Relaxed structures from a DFT study of As on O's site in MgAl2O4 (Fd-3m)

They can include metastable forms and reference structures, such as a clean host or a free molecule. Learned potentials proposed many of the starting structures, and made any amorphous part.

A periodic cell (Al24AsMg12O47, charge +3), relaxed in HSE06:
84
Lattice="-8.0847 -4.0424 4.0424 -4.0424 4.0424 8.0847 -4.0424 8.0847 -4.0424" pbc="T T T"
Al -4.068 6.058 -1.974
O -5.986 6.146 -1.857
O -9.966 3.9 -0.232
O -4.136 6.194 -0.081
Al -2.03 2.06 0.01
Al -8.094 4.077 -0.049
Al -6.05 6.08 0.013
O -5.967 7.976 -0.05
O -3.919 1.906 0.13
O -6.222 4.164 0.22
O -7.966 6.001 0.191
Mg -11.764 4.387 0.364
Mg -7.057 1.029 1.044
Mg -7.081 9.14 0.999
O -3.935 0.106 1.923
O -10.238 1.912 1.889
O -2.137 1.901 1.933
O -8.339 4.337 1.937
Al -10.099 0.006 2.029
Al -4.011 2.018 2.042
As -10.094 5.115 2.034
O -6.096 5.95 1.965
O -8.187 -0.089 2.14
Al -2.076 -0.007 2.068
O -5.964 2.187 2.14
O -4.084 3.934 2.148
Al -5.889 4.066 2.05
Al -7.856 6.237 2.093
O -8.225 8.028 2.145
O -12.36 3.9 2.162
Mg -5.059 -1.025 3.047
Mg -9.075 2.854 3.052
Mg -4.966 7.128 3.057
O -10.191 4.336 3.788
O -8.203 -1.907 3.925
O -9.988 -0.089 3.941
O -4.175 2.157 3.949
O -5.962 3.961 3.917
O -9.983 8.028 3.903
Al -6.07 2.033 4.015
Al -12.177 4.077 4.034
O -8.165 6.27 3.962
Al -8.067 -0.039 4.061
Al -4.02 4.053 4.069
Al -8.059 8.175 4.069
O -6.178 8.228 4.128
O -7.979 10.127 4.149
O -6.155 0.089 4.189
O -7.959 1.876 4.17
O -11.937 6 4.161
Al -10.034 6.236 4.271
Mg -11.129 9.141 5.048
Mg -11.084 1.03 5.071
Mg -7.062 5.088 5.066
O -6.225 1.937 5.903
O -11.908 4.164 5.906
O -8 8.228 5.95
O -7.94 0.089 5.974
O -3.925 4.159 6.032
O -10.163 5.95 6.032
Al -6.069 0.139 6.059
Al -8.114 2.033 6.058
O -13.984 6.145 6.141
Al -12.114 6.08 6.077
O -9.989 2.187 6.164
O -8.211 3.961 6.166
Al -10.077 4.066 6.24
O -5.953 6.204 6.176
O -12.178 7.977 6.161
Mg -5.164 2.982 6.964
Mg -9.081 -1.025 7.069
Mg -9.071 7.128 7.161
O -8.179 2.157 7.953
O -9.979 3.934 8.045
O -12.209 6.193 7.992
Al -10.086 2.018 8.117
Al -8.059 4.053 8.108
Al -14.101 6.057 8.06
O -10.206 0.106 8.193
O -11.997 1.906 8.21
O -6.097 4.159 8.203
O -10.195 1.9 9.991
Al -10.06 -0.007 10.052
Al -12.119 2.06 10.098

A periodic cell (Al24AsMg12O47, charge +2, net moment 3 μB), relaxed in HSE06:
84
Lattice="-8.0847 -4.0424 4.0424 -4.0424 4.0424 8.0847 -4.0424 8.0847 -4.0424" pbc="T T T"
Al -4.032 6.056 -1.986
Al -6.064 8.096 -1.971
O -5.929 6.183 -1.895
O -9.978 3.934 -0.099
O -4.11 6.19 -0.1
O -5.914 7.987 -0.082
Al -2.036 2.063 0.002
Al -8.043 4.06 0.026
Al -6 6.073 0
O -3.898 1.885 0.125
O -6.132 4.178 0.136
O -7.909 5.981 0.144
Mg -11.881 4.309 0.243
Mg -7.049 1.02 1.027
Mg -7.048 9.109 1.016
As -10.405 5.723 1.72
O -3.896 0.097 1.916
O -10.228 1.911 1.897
O -2.116 1.911 1.928
O -7.911 4.188 1.937
O -6.063 5.977 1.934
Al -4.008 2.017 2.044
Al -5.995 4.041 2.026
Al -7.856 6.092 2.037
O -8.207 -0.096 2.111
O -5.918 2.143 2.121
O -12.223 3.934 2.146
O -4.113 3.921 2.148
O -8.246 7.965 2.111
Mg -9.116 3.07 3.009
Mg -5.037 -1.015 3.053
Mg -4.988 7.101 3.085
O -8.214 -1.889 3.91
O -10.014 -0.096 3.918
O -5.93 3.945 3.942
O -8.234 6.187 3.891
O -10.013 7.965 3.879
Al -8.104 0.025 4.02
Al -6.092 2.045 3.98
O -4.158 2.137 3.966
Al -8.095 8.118 4.03
O -6.187 0.134 4.132
O -8.007 1.929 4.117
Al -4.022 4.036 4.052
Al -12.099 4.06 4.081
O -6.212 8.212 4.123
O -7.996 10.115 4.129
O -10.188 4.188 4.213
O -11.981 5.981 4.216
Al -10.088 6.092 4.269
Mg -7.081 5.061 5.044
Mg -11.097 1.02 5.076
Mg -11.109 9.109 5.077
O -7.993 0.134 5.938
O -6.255 1.934 5.87
O -8.002 8.212 5.913
Al -6.094 0.16 6.031
Al -8.144 2.045 6.032
O -11.989 4.177 5.993
Al -10.099 4.042 6.13
O -3.918 4.161 6.095
O -10.19 5.977 6.062
Al -12.125 6.073 6.124
Al -14.096 8.096 6.06
Al -6.07 8.092 6.054
O -10.003 2.143 6.206
O -8.182 3.945 6.194
O -14.019 6.183 6.195
O -5.967 6.193 6.158
O -12.206 7.987 6.21
Mg -5.196 2.946 6.928
Mg -9.072 -1.015 7.088
Mg -9.04 7.101 7.137
O -8.158 2.137 7.966
O -9.976 3.921 8.012
O -12.225 6.19 8.014
Al -10.08 2.016 8.116
Al -8.072 4.036 8.103
Al -14.11 6.056 8.092
O -10.208 0.097 8.229
O -12 1.885 8.227
O -6.03 4.161 8.206
O -10.197 1.911 10.009
Al -12.123 2.063 10.088

A periodic cell (Al24AsMg12O47, charge +1, net moment 2 μB), relaxed in HSE06:
84
Lattice="-8.0847 -4.0424 4.0424 -4.0424 4.0424 8.0847 -4.0424 8.0847 -4.0424" pbc="T T T"
Al -4.048 6.055 -1.981
Al -6.08 8.072 -1.974
O -5.963 6.155 -1.88
O -9.958 3.875 -0.171
O -4.129 6.175 -0.084
O -5.937 7.974 -0.076
Al -2.045 2.057 -0.015
Al -8.063 4.054 0.018
Al -6.022 6.066 0.01
O -3.913 1.891 0.12
O -6.145 4.168 0.139
O -7.925 5.975 0.144
Mg -11.745 4.423 0.379
Mg -7.047 1.018 1.022
Mg -7.05 9.11 1.004
As -10.354 5.803 1.771
O -3.917 0.095 1.917
O -10.223 1.921 1.901
O -2.127 1.905 1.921
O -7.921 4.18 1.936
O -6.093 5.972 1.94
Al -10.108 0.02 2.017
Al -4.018 2.016 2.04
Al -6.017 4.042 2.027
O -8.203 -0.089 2.108
O -5.926 2.14 2.125
O -4.126 3.923 2.145
Al -7.903 6.113 2.061
O -8.194 8.014 2.147
O -12.296 3.875 2.166
Mg -9.115 3.07 3.009
Mg -5.054 -1.028 3.059
Mg -5.003 7.104 3.07
O -8.265 -1.882 3.859
O -10.017 -0.089 3.921
O -5.935 3.94 3.941
O -8.186 6.215 3.939
O -9.978 8.014 3.931
Al -8.098 0.012 4.027
Al -6.086 2.04 3.996
O -4.158 2.136 3.955
O -6.18 0.14 4.138
O -7.998 1.929 4.126
Al -4.026 4.035 4.051
Al -12.106 4.054 4.062
Al -8.073 8.133 4.051
O -6.187 8.223 4.138
O -7.979 10.104 4.146
O -10.188 4.179 4.203
O -11.981 5.975 4.2
Al -10.063 6.113 4.221
Mg -7.077 5.053 5.048
Mg -11.102 1.018 5.078
Mg -11.12 9.11 5.074
O -7.986 0.14 5.944
O -6.228 1.936 5.897
O -7.987 8.222 5.937
Al -8.128 2.04 6.038
O -11.986 4.168 5.98
O -3.921 4.156 6.046
O -10.185 5.972 6.032
Al -14.098 8.072 6.044
Al -6.053 0.14 6.071
Al -10.097 4.042 6.108
Al -12.115 6.066 6.102
O -5.985 6.204 6.14
O -9.999 2.14 6.199
O -8.183 3.94 6.19
O -14.004 6.154 6.161
O -12.2 7.974 6.187
Mg -5.151 2.968 6.973
Mg -9.066 -1.028 7.071
Mg -9.055 7.104 7.121
O -8.17 2.136 7.967
O -9.979 3.923 7.999
O -12.209 6.175 7.995
Al -10.085 2.016 8.107
Al -8.073 4.035 8.098
Al -14.105 6.055 8.076
O -10.207 0.095 8.208
O -12.004 1.891 8.211
O -6.079 4.157 8.204
O -10.203 1.905 9.998
Al -12.139 2.057 10.08

A periodic cell (Al24AsMg12O47, net moment 1 μB), relaxed in HSE06:
84
Lattice="-8.0847 -4.0424 4.0424 -4.0424 4.0424 8.0847 -4.0424 8.0847 -4.0424" pbc="T T T"
Al -4.056 6.053 -1.991
Al -6.084 8.063 -1.978
O -5.971 6.149 -1.887
O -9.957 3.866 -0.187
O -4.138 6.17 -0.087
O -5.945 7.965 -0.078
Al -2.048 2.052 -0.026
Al -8.056 4.045 0.017
Al -6.031 6.059 0.006
O -3.914 1.889 0.12
O -6.124 4.165 0.111
O -7.923 5.953 0.136
Mg -11.67 4.506 0.454
Mg -7.052 1.029 1.034
Mg -7.059 9.097 1.007
As -10.294 5.85 1.828
O -3.921 0.088 1.929
O -10.229 1.928 1.894
O -2.123 1.899 1.914
O -7.85 4.125 1.919
O -6.099 5.961 1.934
Al -4.011 2.012 2.041
Al -5.994 4.035 2.006
O -8.22 -0.088 2.092
O -5.902 2.147 2.107
O -4.107 3.926 2.14
Al -7.93 6.064 2.086
O -8.182 8.001 2.148
O -12.312 3.866 2.165
Mg -9.152 3.144 2.972
Mg -5.078 -1.033 3.091
Mg -5.024 7.091 3.075
O -8.288 -1.88 3.836
O -10.032 -0.087 3.903
O -4.148 2.136 3.948
O -5.918 3.941 3.934
O -9.976 8 3.94
Al -8.111 0.034 4.013
Al -6.1 2.055 3.985
Al -4.016 4.028 4.049
O -8.141 6.208 3.981
Al -8.087 8.122 4.038
O -6.212 0.206 4.066
O -8.021 1.978 4.103
Al -12.107 4.045 4.067
O -6.189 8.225 4.137
O -7.979 10.089 4.144
O -11.988 5.953 4.2
Al -10.037 6.061 4.194
O -10.205 4.123 4.275
Mg -11.09 1.029 5.072
Mg -7.065 5.024 5.059
Mg -11.116 9.096 5.064
O -8.056 0.204 5.911
O -6.229 1.929 5.894
O -7.987 8.225 5.935
Al -6.095 0.093 6.026
Al -8.138 2.054 6.025
O -3.924 4.149 6.021
O -12.013 4.165 5.999
O -10.19 5.961 6.025
Al -14.102 8.063 6.04
Al -6.076 8.108 6.048
Al -10.118 4.035 6.13
Al -12.117 6.06 6.092
O -5.995 6.201 6.129
O -10.017 2.146 6.222
O -8.189 3.941 6.207
O -14.01 6.15 6.153
O -12.202 7.965 6.179
Mg -9.034 -1.033 7.046
Mg -5.138 2.964 6.985
Mg -9.049 7.091 7.1
O -8.176 2.136 7.976
O -9.983 3.926 8.017
O -12.21 6.17 7.986
Al -10.083 2.011 8.113
Al -8.074 4.028 8.108
Al -14.114 6.053 8.068
O -10.194 0.088 8.203
O -12.004 1.889 8.21
O -6.102 4.149 8.199
O -10.209 1.899 10.001
Al -12.149 2.052 10.075

A periodic cell (Al24AsMg12O47, charge -1), relaxed in HSE06:
84
Lattice="-8.0847 -4.0424 4.0424 -4.0424 4.0424 8.0847 -4.0424 8.0847 -4.0424" pbc="T T T"
Al -4.048 6.052 -1.997
Al -6.083 8.051 -1.978
O -5.948 6.143 -1.902
O -9.956 3.854 -0.19
O -4.13 6.164 -0.086
O -5.941 7.956 -0.083
Al -2.046 2.042 -0.024
Al -8.049 4.048 0.011
Al -6.009 6.044 -0.008
O -3.913 1.889 0.125
O -6.093 4.143 0.104
O -7.841 5.933 0.058
Mg -11.594 4.574 0.531
Mg -7.05 1.033 1.048
Mg -7.041 9.108 0.995
O -3.928 0.081 1.948
O -10.22 1.93 1.904
O -2.117 1.896 1.915
O -7.83 4.101 1.892
As -10.259 5.916 1.862
O -6.11 5.957 1.922
Al -10.115 0.023 2.01
Al -4.007 2.008 2.047
Al -5.99 4.04 1.995
Al -7.974 6.074 2.021
O -8.219 -0.092 2.096
O -5.89 2.153 2.108
O -4.097 3.931 2.142
O -12.314 3.855 2.168
O -8.156 8.056 2.155
Mg -9.166 3.195 2.958
Mg -5.047 7.073 3.08
Mg -5.101 -1.062 3.163
O -8.292 -1.883 3.833
O -10.028 -0.092 3.906
O -4.142 2.143 3.945
O -5.912 3.953 3.93
Al -8.107 0.048 4.017
Al -6.104 2.075 3.987
Al -4.004 4.028 4.046
O -8.148 6.221 3.976
O -9.97 8.056 3.968
Al -8.088 8.111 4.036
O -6.226 0.244 4.052
O -8.029 2.012 4.096
Al -12.113 4.048 4.075
Al -10.104 6.074 4.15
O -6.179 8.221 4.153
O -7.966 10.078 4.158
O -10.233 4.101 4.294
O -12.066 5.934 4.283
Mg -7.081 5.034 5.043
Mg -11.077 1.033 5.075
Mg -11.13 9.108 5.084
O -8.072 0.244 5.899
O -6.226 1.953 5.899
O -7.971 8.221 5.945
Al -6.082 0.105 6.044
Al -8.138 2.075 6.021
O -12.02 4.143 6.031
O -3.924 4.144 6.003
O -10.203 5.957 6.015
Al -14.103 8.052 6.041
Al -10.129 4.04 6.134
Al -12.132 6.044 6.115
O -5.995 6.193 6.129
O -10.017 2.153 6.234
O -8.195 3.953 6.212
O -14.026 6.144 6.176
O -12.207 7.956 6.183
Mg -8.963 -1.062 7.024
Mg -5.114 2.968 7.011
Mg -9.045 7.073 7.077
O -8.179 2.143 7.982
O -9.983 3.931 8.028
O -12.21 6.164 7.995
Al -10.078 2.009 8.118
Al -8.079 4.028 8.121
Al -14.121 6.052 8.076
O -10.177 0.081 8.196
O -12 1.889 8.211
O -6.122 4.144 8.201
O -10.209 1.896 10.008
Al -12.148 2.042 10.079

A periodic cell (Al24AsMg12O47, charge +3, net moment 2 μB), relaxed in HSE06:
84
Lattice="-8.0847 -4.0424 4.0424 -4.0424 4.0424 8.0847 -4.0424 8.0847 -4.0424" pbc="T T T"
Al -4.045 6.063 -1.977
Al -6.08 8.092 -1.962
O -5.941 6.177 -1.886
O -4.106 6.206 -0.095
O -5.915 8.005 -0.068
Al -2.051 2.068 -0.009
Al -7.954 4.081 0.046
Al -5.981 6.092 0.014
O -3.9 1.876 0.118
O -6.1 4.185 0.145
O -9.991 4.209 0.163
Mg -12.054 4.291 0.222
O -7.891 5.989 0.16
Mg -7.055 1.031 1.025
Mg -7.034 9.136 1.045
As -10.268 5.454 1.497
O -3.894 0.093 1.901
O -10.235 1.917 1.903
O -2.118 1.899 1.913
O -6.041 5.978 1.945
Al -4.006 2.008 2.037
Al -5.972 4.042 2.041
O -7.89 4.191 1.951
O -8.216 -0.093 2.098
O -5.914 2.142 2.119
O -12.241 3.931 2.141
O -4.103 3.914 2.146
Al -7.824 6.105 2.057
O -8.246 7.961 2.111
Mg -5.013 -1.009 3.036
Mg -9.106 3.06 3.035
Mg -4.97 7.096 3.094
O -10.034 7.911 3.829
O -8.226 -1.895 3.895
O -10.021 -0.098 3.912
O -8.247 6.176 3.89
Al -8.101 0.005 4.012
Al -6.089 2.03 3.971
O -4.15 2.134 3.971
O -5.919 3.935 3.951
Al -4.017 4.029 4.034
Al -8.107 8.104 4.027
O -6.176 0.113 4.117
O -8.006 1.907 4.117
Al -12.102 4.075 4.079
O -6.221 8.202 4.118
O -7.986 10.142 4.127
O -10.193 4.202 4.221
O -11.966 5.995 4.2
Al -10.085 6.077 4.298
Mg -7.082 5.05 5.042
Mg -11.1 1.018 5.07
Mg -11.109 9.095 5.064
O -7.962 0.081 5.92
O -6.263 1.908 5.855
O -8.015 8.221 5.897
Al -6.088 0.14 5.988
Al -8.146 2.026 6.026
O -12.008 4.214 6.005
Al -10.104 4.04 6.135
O -3.892 4.166 6.128
O -10.21 6 6.085
Al -12.132 6.099 6.141
O -5.976 6.193 6.148
Al -6.077 8.082 6.062
O -10.007 2.139 6.198
O -8.19 3.936 6.187
O -14.047 6.279 6.281
O -12.246 8.023 6.258
Mg -5.202 2.923 6.878
Mg -9.069 -1.029 7.059
Mg -9.02 7.103 7.14
O -8.163 2.124 7.956
O -9.985 3.923 8.007
O -12.271 6.249 8.048
Al -10.082 2.024 8.101
Al -8.072 4.029 8.09
Al -14.128 6.003 8.136
O -10.202 0.092 8.21
O -11.995 1.871 8.23
O -6.037 4.143 8.183
Al -10.063 0.062 10.045
O -10.192 1.919 10.002
Al -12.13 2.071 10.085

A periodic cell (Al24AsMg12O47, charge +3), relaxed in DD-RSH-CAM:
84
Lattice="-8.0847 -4.0424 4.0424 -4.0424 4.0424 8.0847 -4.0424 8.0847 -4.0424" pbc="T T T"
Al -4.075 6.052 -1.978
Al -6.116 8.071 -1.977
O -5.991 6.138 -1.852
O -9.965 3.88 -0.249
Al -8.099 4.071 -0.062
O -4.144 6.189 -0.085
O -5.968 7.968 -0.053
Al -2.028 2.06 0.006
Al -6.055 6.075 0.008
O -3.913 1.904 0.139
O -6.226 4.158 0.228
O -7.959 5.993 0.187
Mg -11.733 4.42 0.394
Mg -7.08 9.137 0.998
Mg -7.057 1.034 1.051
O -3.925 0.111 1.923
O -10.243 1.904 1.886
O -2.136 1.896 1.931
O -8.373 4.344 1.922
Al -10.101 0.006 2.027
Al -4 2.017 2.046
Al -5.86 4.064 2.048
As -10.083 5.129 2.045
O -6.105 5.939 1.962
O -8.191 -0.09 2.143
O -5.953 2.193 2.145
Al -7.855 6.237 2.088
O -8.231 8.02 2.145
O -12.376 3.88 2.162
O -4.074 3.933 2.152
Mg -9.082 2.848 3.046
Mg -5.061 -1.021 3.052
Mg -4.972 7.119 3.058
O -10.206 4.344 3.755
O -8.218 -1.898 3.91
O -9.985 -0.09 3.937
O -4.174 2.162 3.947
O -5.952 3.963 3.908
O -9.982 8.02 3.897
Al -6.067 2.043 4.016
Al -12.189 4.071 4.029
O -8.171 6.269 3.957
Al -8.068 -0.031 4.06
Al -4.013 4.053 4.071
Al -8.058 8.168 4.07
O -6.182 8.23 4.129
O -6.158 0.105 4.193
O -7.956 1.888 4.172
O -11.941 5.993 4.169
O -7.975 10.113 4.153
Al -10.04 6.237 4.273
Mg -11.13 9.136 5.047
Mg -11.076 1.034 5.071
Mg -7.063 5.088 5.066
O -6.222 1.953 5.906
O -11.9 4.158 5.902
O -7.999 8.23 5.946
O -7.935 0.105 5.969
O -3.92 4.165 6.024
O -10.165 5.939 6.023
Al -14.105 8.072 6.012
Al -6.069 0.164 6.058
Al -8.112 2.043 6.06
O -13.979 6.139 6.138
Al -12.119 6.075 6.072
O -9.983 2.193 6.176
O -8.22 3.963 6.176
O -5.955 6.212 6.173
O -12.181 7.968 6.16
Al -10.08 4.064 6.267
Mg -5.15 2.994 6.978
Mg -9.076 -1.021 7.067
Mg -9.07 7.119 7.157
O -8.181 2.162 7.954
O -12.214 6.189 7.984
Al -10.082 2.017 8.128
O -9.976 3.932 8.054
Al -8.057 4.053 8.115
Al -14.106 6.052 8.053
O -10.205 0.11 8.203
O -11.989 1.904 8.215
O -6.105 4.165 8.208
O -10.196 1.897 9.992
Al -12.122 2.06 10.099

A periodic cell (Al24AsMg12O47, charge +2, net moment 3 μB), relaxed in DD-RSH-CAM:
84
Lattice="-8.0847 -4.0424 4.0424 -4.0424 4.0424 8.0847 -4.0424 8.0847 -4.0424" pbc="T T T"
Al -4.035 6.056 -1.988
Al -6.064 8.094 -1.975
O -5.929 6.182 -1.892
O -9.984 3.922 -0.111
O -4.115 6.191 -0.106
O -5.911 7.981 -0.089
Al -2.036 2.064 -0.001
Al -8.047 4.058 0.025
Al -5.999 6.071 -0.005
O -3.893 1.884 0.126
O -6.136 4.179 0.139
Mg -11.882 4.311 0.242
O -7.902 5.977 0.151
Mg -7.05 1.021 1.028
Mg -7.045 9.11 1.01
As -10.405 5.722 1.72
O -3.891 0.101 1.911
O -10.232 1.908 1.892
O -2.118 1.909 1.925
O -7.905 4.193 1.933
O -6.065 5.972 1.93
Al -4.005 2.017 2.042
Al -5.993 4.037 2.022
Al -7.841 6.089 2.037
O -8.208 -0.099 2.117
O -5.913 2.144 2.127
O -12.236 3.922 2.14
O -4.117 3.918 2.149
O -8.247 7.959 2.116
Mg -9.112 3.066 3.013
Mg -5.036 -1.013 3.053
Mg -4.988 7.101 3.082
O -8.227 -1.891 3.898
O -10.008 -0.099 3.916
O -5.926 3.942 3.935
O -8.238 6.185 3.887
O -10.009 7.959 3.878
Al -8.101 0.022 4.023
Al -6.089 2.048 3.981
O -4.159 2.144 3.96
Al -4.021 4.039 4.047
Al -8.092 8.113 4.032
O -6.185 0.143 4.144
O -8 1.925 4.124
Al -12.099 4.058 4.077
O -6.215 8.216 4.126
O -7.995 10.112 4.13
O -10.192 4.193 4.22
O -11.973 5.977 4.222
Al -10.088 6.089 4.283
Mg -7.077 5.057 5.048
Mg -11.097 1.021 5.074
Mg -11.115 9.11 5.079
O -7.981 0.143 5.939
O -6.251 1.94 5.874
O -7.998 8.216 5.909
Al -6.09 0.179 6.034
Al -8.143 2.048 6.035
O -11.986 4.178 5.989
Al -10.102 4.037 6.131
O -3.918 4.166 6.095
O -10.195 5.972 6.06
Al -12.13 6.071 6.126
Al -14.099 8.094 6.061
Al -6.069 8.094 6.056
O -9.998 2.144 6.211
O -8.189 3.942 6.199
O -14.016 6.182 6.195
O -5.968 6.201 6.157
O -12.213 7.981 6.214
Mg -5.193 2.953 6.931
Mg -9.071 -1.013 7.089
Mg -9.043 7.101 7.137
O -8.164 2.144 7.966
O -9.976 3.918 8.008
O -12.231 6.191 8.009
Al -10.082 2.017 8.119
Al -8.078 4.039 8.103
Al -14.113 6.056 8.09
O -10.214 0.101 8.234
O -11.999 1.884 8.231
O -6.03 4.166 8.207
O -10.2 1.909 10.006
Al -12.126 2.064 10.088

A periodic cell (Al24AsMg12O47, charge +1, net moment 2 μB), relaxed in DD-RSH-CAM:
84
Lattice="-8.0847 -4.0424 4.0424 -4.0424 4.0424 8.0847 -4.0424 8.0847 -4.0424" pbc="T T T"
Al -4.051 6.054 -1.983
Al -6.08 8.07 -1.977
O -5.963 6.154 -1.877
O -9.962 3.862 -0.182
O -4.134 6.176 -0.09
O -5.935 7.969 -0.082
Al -2.045 2.057 -0.017
Al -8.066 4.051 0.017
Al -6.022 6.064 0.005
O -3.909 1.89 0.123
O -6.149 4.169 0.141
O -7.919 5.97 0.149
Mg -11.741 4.428 0.383
Mg -7.049 1.019 1.023
Mg -7.048 9.11 1.002
As -10.352 5.81 1.773
O -3.911 0.1 1.912
O -10.227 1.917 1.898
O -2.13 1.903 1.919
O -7.915 4.182 1.933
O -6.092 5.967 1.935
Al -10.107 0.021 2.017
Al -4.015 2.017 2.039
Al -6.015 4.038 2.025
O -8.207 -0.092 2.112
O -5.921 2.141 2.13
O -4.129 3.921 2.146
Al -7.886 6.111 2.061
O -12.307 3.862 2.162
O -8.195 8.01 2.152
Mg -9.112 3.067 3.012
Mg -5.053 -1.025 3.059
Mg -5.002 7.104 3.068
O -8.276 -1.884 3.848
O -10.012 -0.092 3.918
O -5.931 3.938 3.935
O -8.19 6.215 3.934
O -9.973 8.009 3.929
Al -8.097 0.011 4.028
Al -6.084 2.043 3.997
O -4.158 2.142 3.95
Al -4.026 4.037 4.047
O -6.18 0.15 4.147
O -7.991 1.925 4.133
Al -12.108 4.051 4.059
Al -8.072 8.129 4.053
O -6.191 8.226 4.141
O -7.978 10.098 4.146
O -10.192 4.182 4.21
O -11.975 5.97 4.206
Al -10.064 6.111 4.238
Mg -11.102 1.019 5.076
Mg -7.074 5.052 5.05
Mg -11.123 9.11 5.076
O -7.978 0.15 5.944
O -6.224 1.943 5.9
O -7.984 8.226 5.934
Al -8.127 2.043 6.041
O -11.983 4.169 5.975
O -3.919 4.161 6.042
O -10.189 5.968 6.032
Al -14.101 8.07 6.045
Al -6.05 0.161 6.074
Al -10.1 4.038 6.109
Al -12.12 6.064 6.102
O -5.985 6.21 6.139
O -9.994 2.141 6.204
O -8.189 3.938 6.194
O -14.002 6.154 6.161
O -12.206 7.969 6.19
Mg -5.148 2.975 6.977
Mg -9.065 -1.025 7.072
Mg -9.056 7.104 7.122
O -8.174 2.142 7.967
O -9.978 3.921 7.995
O -12.215 6.176 7.99
Al -10.086 2.017 8.109
Al -8.077 4.037 8.098
Al -14.108 6.054 8.074
O -10.212 0.1 8.213
O -12.002 1.89 8.216
O -6.083 4.161 8.205
O -10.206 1.903 9.995
Al -12.141 2.057 10.08

A periodic cell (Al24AsMg12O47, net moment 1 μB), relaxed in DD-RSH-CAM:
84
Lattice="-8.0847 -4.0424 4.0424 -4.0424 4.0424 8.0847 -4.0424 8.0847 -4.0424" pbc="T T T"
Al -4.057 6.052 -1.992
Al -6.085 8.062 -1.98
O -5.968 6.15 -1.884
O -9.96 3.856 -0.196
O -4.142 6.172 -0.092
O -5.943 7.96 -0.084
Al -2.049 2.052 -0.027
Al -8.059 4.043 0.015
Al -6.031 6.057 0.004
O -3.91 1.887 0.121
O -6.128 4.166 0.115
O -7.917 5.948 0.139
Mg -11.665 4.511 0.459
Mg -7.053 1.029 1.033
Mg -7.056 9.097 1.005
As -10.289 5.862 1.833
O -3.916 0.093 1.923
O -10.233 1.925 1.89
O -2.127 1.897 1.911
O -7.846 4.128 1.914
O -6.099 5.956 1.929
Al -4.011 2.013 2.039
Al -5.996 4.032 2.005
O -8.223 -0.091 2.096
O -5.899 2.149 2.111
O -4.113 3.923 2.142
Al -7.917 6.064 2.085
O -12.321 3.856 2.163
O -8.18 7.999 2.154
Mg -9.149 3.141 2.976
Mg -5.077 -1.032 3.089
Mg -5.023 7.091 3.073
O -8.298 -1.882 3.826
O -10.028 -0.091 3.901
O -4.148 2.141 3.942
O -5.916 3.937 3.93
O -9.969 7.998 3.941
Al -8.109 0.032 4.014
Al -6.098 2.056 3.986
Al -4.017 4.029 4.046
O -8.145 6.209 3.977
Al -8.084 8.12 4.04
O -6.213 0.213 4.072
O -8.015 1.973 4.11
Al -12.108 4.043 4.065
O -6.191 8.228 4.141
O -7.977 10.084 4.146
O -11.986 5.948 4.207
Al -10.038 6.061 4.207
O -10.21 4.126 4.279
Mg -11.091 1.029 5.071
Mg -7.064 5.026 5.06
Mg -11.118 9.096 5.066
O -8.05 0.212 5.91
O -6.228 1.933 5.895
O -7.983 8.229 5.933
Al -6.092 0.109 6.028
Al -8.137 2.055 6.027
O -12.009 4.166 5.996
O -3.923 4.152 6.017
O -10.194 5.956 6.025
Al -14.104 8.062 6.04
Al -6.075 8.109 6.049
Al -10.118 4.031 6.128
Al -12.119 6.057 6.093
O -5.993 6.206 6.13
O -10.012 2.148 6.225
O -8.193 3.937 6.209
O -14.008 6.151 6.156
O -12.207 7.96 6.181
Mg -9.035 -1.031 7.047
Mg -5.135 2.968 6.988
Mg -9.051 7.091 7.101
O -8.181 2.14 7.976
O -9.981 3.923 8.011
O -12.215 6.172 7.982
Al -10.084 2.012 8.112
Al -8.077 4.029 8.107
Al -14.116 6.052 8.067
O -10.201 0.093 8.208
O -12.002 1.887 8.214
O -6.107 4.153 8.201
O -10.212 1.896 9.996
Al -12.151 2.051 10.075

A periodic cell (Al24AsMg12O47, charge -1), relaxed in DD-RSH-CAM:
84
Lattice="-8.0847 -4.0424 4.0424 -4.0424 4.0424 8.0847 -4.0424 8.0847 -4.0424" pbc="T T T"
Al -4.051 6.052 -1.999
Al -6.083 8.051 -1.982
O -5.947 6.145 -1.898
O -9.962 3.845 -0.2
O -4.136 6.166 -0.092
O -5.939 7.953 -0.089
Al -2.047 2.042 -0.026
Al -8.053 4.047 0.01
Al -6.01 6.042 -0.011
O -3.909 1.887 0.125
O -6.097 4.145 0.108
O -7.836 5.928 0.061
Mg -11.587 4.581 0.537
Mg -7.052 1.032 1.045
Mg -7.038 9.108 0.995
O -3.921 0.089 1.939
O -10.225 1.928 1.899
O -2.122 1.894 1.91
O -7.826 4.101 1.886
As -10.25 5.927 1.871
O -6.108 5.951 1.918
Al -10.114 0.025 2.011
Al -4.007 2.01 2.043
Al -5.993 4.035 1.994
Al -7.956 6.073 2.022
O -8.222 -0.095 2.101
O -5.888 2.153 2.112
O -4.104 3.928 2.143
O -12.324 3.845 2.163
O -8.151 8.056 2.163
Mg -9.161 3.187 2.963
Mg -5.046 7.075 3.077
Mg -5.099 -1.061 3.16
O -8.301 -1.888 3.824
O -10.023 -0.095 3.903
O -4.141 2.148 3.939
O -5.911 3.946 3.925
Al -8.105 0.044 4.019
Al -6.101 2.073 3.987
Al -4.007 4.03 4.043
O -8.147 6.224 3.977
O -9.962 8.056 3.973
Al -8.085 8.11 4.04
O -6.227 0.25 4.058
O -8.021 2.006 4.105
Al -12.115 4.046 4.072
Al -10.103 6.072 4.168
O -6.18 8.226 4.158
O -7.965 10.074 4.159
O -10.238 4.102 4.298
O -12.063 5.928 4.289
Mg -7.078 5.035 5.046
Mg -11.08 1.032 5.073
Mg -11.13 9.109 5.086
O -8.066 0.25 5.898
O -6.224 1.957 5.901
O -7.967 8.226 5.944
Al -6.077 0.124 6.049
Al -8.137 2.074 6.024
O -12.017 4.145 6.027
O -3.923 4.147 5.997
O -10.207 5.95 6.017
Al -14.106 8.051 6.042
Al -10.131 4.035 6.131
Al -12.135 6.042 6.114
O -5.994 6.199 6.131
O -10.013 2.153 6.236
O -8.199 3.947 6.213
O -14.023 6.146 6.177
O -12.213 7.952 6.185
Mg -8.966 -1.061 7.026
Mg -5.111 2.973 7.013
Mg -9.048 7.075 7.079
O -8.186 2.148 7.983
O -9.982 3.928 8.021
O -12.216 6.166 7.989
Al -10.081 2.01 8.118
Al -8.082 4.029 8.118
Al -14.123 6.051 8.073
O -10.186 0.089 8.203
O -12 1.887 8.216
O -6.128 4.148 8.201
O -10.214 1.894 10.003
Al -12.151 2.042 10.078
